Relaxed structures: In2Au2Sn

Films of In2Au2Sn were cut with (0001), (10-10) or (10-11) faces. Each has the bulk's composition, and bare surfaces. Indices refer to the conventional cell of the ordered crystal (P-3m1). The in-plane lattice was held at the bulk's, and all atoms relaxed.

In2Au2Sn (P-3m1), relaxed in PBEsol:
{"group": "P-3m1", "cell": {"a": 4.564, "c": 6.427}, "sites": [["Au", "2d", "1/3", "2/3", 0.2076], ["In", "2d", "1/3", "2/3", 0.6547], ["Sn", "1a", 0, 0, 0]]}

In2Au2Sn (P-3m1), relaxed in r2SCAN+SOC:
{"group": "P-3m1", "cell": {"a": 4.542, "c": 6.594}, "sites": [["Au", "2d", "1/3", "2/3", 0.2137], ["In", "2d", "1/3", "2/3", 0.6519], ["Sn", "1a", 0, 0, 0]]}

The (0001) surface of In2Au2Sn (P-3m1), 12.8 Å film, relaxed in r2SCAN:
10
Lattice="4.5662 0 0 -2.2831 3.9545 0 0 0 23.7876" pbc="T T F"
In 2.283 1.318 6.307
Au 0 2.636 7.289
Sn 0 0 8.687
Au 2.283 1.318 9.986
In 0 2.636 10.927
In 2.283 1.318 12.861
Au 0 2.636 13.802
Sn 0 0 15.101
Au 2.283 1.318 16.498
In 0 2.636 17.481

The (0001) surface of In2Au2Sn (P-3m1), 12.8 Å film, relaxed in PBEsol:
10
Lattice="4.5651 0 0 -2.2825 3.9535 0 0 0 23.7876" pbc="T T F"
In 2.283 1.318 6.53
Au 0 2.636 7.427
Sn 0 0 8.748
Au 2.283 1.318 10.008
In 0 2.636 10.923
In 2.283 1.318 12.864
Au 0 2.636 13.78
Sn 0 0 15.039
Au 2.283 1.318 16.361
In 0 2.636 17.257

The (0001) surface of In2Au2Sn (P-3m1), 12.8 Å film, relaxed in r2SCAN+SOC:
10
Lattice="4.5445 0 0 -2.2723 3.9357 0 0 0 23.7876" pbc="T T F"
In 2.272 1.312 6.308
Au 0 2.624 7.284
Sn 0 0 8.678
Au 2.272 1.312 9.988
In 0 2.624 10.932
In 2.272 1.312 12.856
Au 0 2.624 13.799
Sn 0 0 15.11
Au 2.272 1.312 16.503
In 0 2.624 17.479

The (10-10) surface of In2Au2Sn (P-3m1), 11.9 Å film, relaxed in r2SCAN:
15
Lattice="4.5662 0 0 0 6.5846 0 0 0 23.5793" pbc="T T F"
In 0 4.049 6.418
Au 0 1.309 6.927
Sn 2.283 6.557 7.806
Au 0 5.162 9.07
In 0 2.366 9.407
Au 2.283 1.264 10.463
In 2.283 4.359 10.475
Sn 0 0 11.79
In 2.283 2.225 13.104
Au 2.283 5.321 13.116
In 0 4.219 14.172
Au 0 1.422 14.509
Sn 2.283 0.027 15.773
Au 0 5.275 16.652
In 0 2.535 17.162

The (10-10) surface of In2Au2Sn (P-3m1), 11.9 Å film, relaxed in PBEsol:
15
Lattice="4.5651 0 0 0 6.4265 0 0 0 23.5793" pbc="T T F"
In 0 4.003 6.474
Au 0 1.228 6.886
Sn 2.283 6.328 7.765
Au 0 5.058 9.165
In 0 2.265 9.369
Au 2.283 1.163 10.425
In 2.283 4.222 10.524
Sn 0 0 11.79
In 2.283 2.205 13.055
Au 2.283 5.263 13.154
In 0 4.161 14.21
Au 0 1.369 14.415
Sn 2.283 0.098 15.814
Au 0 5.198 16.693
In 0 2.423 17.105

The (10-10) surface of In2Au2Sn (P-3m1), 11.9 Å film, relaxed in r2SCAN+SOC:
15
Lattice="4.5445 0 0 0 6.5884 0 0 0 23.5793" pbc="T T F"
In 0 3.89 6.358
Au 0 1.232 6.972
Sn 2.272 0.123 7.965
Au 0 5.162 8.894
In 0 2.414 9.426
In 2.272 4.419 10.381
Au 2.272 1.383 10.551
Sn 0 0 11.79
Au 2.272 5.205 13.028
In 2.272 2.169 13.199
In 0 4.175 14.153
Au 0 1.426 14.685
Sn 2.272 6.465 15.615
Au 0 5.356 16.607
In 0 2.698 17.221

The (10-11) surface of In2Au2Sn (P-3m1), 10.1 Å film, relaxed in r2SCAN:
15
Lattice="4.5662 0 0 -2.2831 7.6795 0 0 0 22.84" pbc="T T F"
Au 0 7.13 7.024
In 0 4.406 7.802
Sn 2.283 2.123 8.039
In 2.283 7.089 8.354
Au 2.283 4.662 9.694
Au 0 1.754 9.838
In 2.283 1.632 11.38
Sn 0 4.277 11.42
In 2.283 6.921 11.46
Au 0 6.8 13.002
Au 2.283 3.892 13.146
In 2.283 1.465 14.486
Sn 2.283 6.43 14.801
In 0 4.147 15.038
Au 0 1.424 15.816

The (10-11) surface of In2Au2Sn (P-3m1), 10.1 Å film, relaxed in PBEsol:
15
Lattice="4.5651 0 0 -2.2825 7.5451 0 0 0 22.84" pbc="T T F"
Au 0 6.922 7.05
In 0 4.249 7.867
Sn 2.283 2.02 8.02
In 2.283 6.904 8.374
Au 2.283 4.506 9.733
Au 0 1.72 9.82
In 2.283 1.606 11.366
Sn 0 4.202 11.42
In 2.283 6.798 11.475
Au 0 6.684 13.02
Au 2.283 3.897 13.107
In 2.283 1.5 14.466
Sn 2.283 6.384 14.82
In 0 4.155 14.973
Au 0 1.482 15.79

The (10-11) surface of In2Au2Sn (P-3m1), 10.1 Å film, relaxed in r2SCAN+SOC:
15
Lattice="4.5445 0 0 -2.2723 7.6726 0 0 0 22.84" pbc="T T F"
Au 0 7.164 7.016
In 0 4.451 7.81
Sn 2.272 2.14 8.06
In 2.272 7.096 8.346
Au 2.272 4.68 9.695
Au 0 1.748 9.852
In 2.272 1.625 11.39
Sn 0 4.273 11.42
In 2.272 6.92 11.45
Au 0 6.798 12.988
Au 2.272 3.866 13.145
In 2.272 1.45 14.494
Sn 2.272 6.406 14.78
In 0 4.095 15.03
Au 0 1.382 15.824
